Crystal record: MoNi4Cu (I422)

MoNi4Cu was modelled from MoCo4Cu (I422; itself made from Al2Cu by substitution) by replacing Co by Ni.

The geometry is from r2SCAN (VASP, 500 eV cutoff) under symmetry constraints. Single-point runs followed with the hybrid HSE06 (our DFT code). Values from PBEsol (VASP) and the machine-learned potential PET-OMat-S follow a separate relaxation.

Computing times, on virtual CPUs of a shared AMD EPYC server
Method | k-points | One run
r2SCAN (VASP) | 10×10×10 | not given
PBEsol (VASP) | 10×10×10 | not given
r2SCAN (our DFT code) | 10×10×10 | 74 s on 1 CPU
HSE06 (our DFT code) | 8×8×8 | 45 s on 6 CPUs
PET-OMat-S | n/a | under 1 s on 1 CPU
One run is the wall time to compute the 6-atom cell from scratch, at fixed geometry with those k-points, plus any analysis of its bands, orbitals and charges, which differs between methods.

A machine-learned potential finds that this structure, once disturbed, distorts and gains at least 375 meV per atom. The properties listed below are for a state with no moment on Ni. Optical values are for the mean permittivity over polarisations, from direct transitions, broadened by 0.1 eV or more, and lack excitons, local fields and phonons. They have a k-mesh of their own (16×16×16), which can leave them a few per cent off. Free electrons have Gaussian fillings of 0.2 eV here, and an assumed damping of 0.1 eV. In tests on known metals, the reflectance of orange or red light was typically 5 points off, but up to 30 in coloured ones such as copper and gold. In tests on known crystals, the index and extinction at 193 nm were typically 0.1 off, and at times 0.6. HSE06 tends to make a metal's bands too wide and its moments too large, so a GGA is often nearer to measurement. The density of states is a broadened average over interpolated bands, and can be 20% or more from the value at the Fermi level itself.

Property | r2SCAN | HSE06 | PBEsol | PET-OMat-S
Formation energy (eV/atom) | 0.462 | n/a | 0.414 | 0.375
Volume per atom (Å³) | 12.39 | n/a | 12.25 | 12.67
Reflectance at 589 nm (%) | 59.0 | n/a | 59.5 | n/a
Refractive index at 589 nm | 4.40 | n/a | 4.42 | n/a
Extinction coefficient at 193 nm | 2.23 | n/a | 2.36 | n/a
Density of states at E_F (states/eV per atom) | 0.94 | 0.53 | 0.99 | n/a

It has no band gap in r2SCAN, and the states at the Fermi level are mainly Ni d and Mo d. It has none in HSE06 either. The force field EAM disagrees on the volume per atom, giving 13.58 Å³.

At 0 K, PET-OMat-S finds it unstable, with imaginary vibration at the zone centre (down to 97i cm⁻¹). In r2SCAN it is unstable against its elements.

The crystal is tetragonal (I422). Its primitive cell in extended XYZ format, in Å:
6
Lattice="-2.7319 2.7319 2.4909 2.7319 -2.7319 2.4909 2.7319 2.7319 -2.4909" pbc="T T T"
Ni 0.806 1.926 1.245
Ni 3.538 0.806 1.245
Ni 1.926 -0.806 1.245
Ni -0.806 3.538 1.245
Cu 0 0 0
Mo 0 0 2.491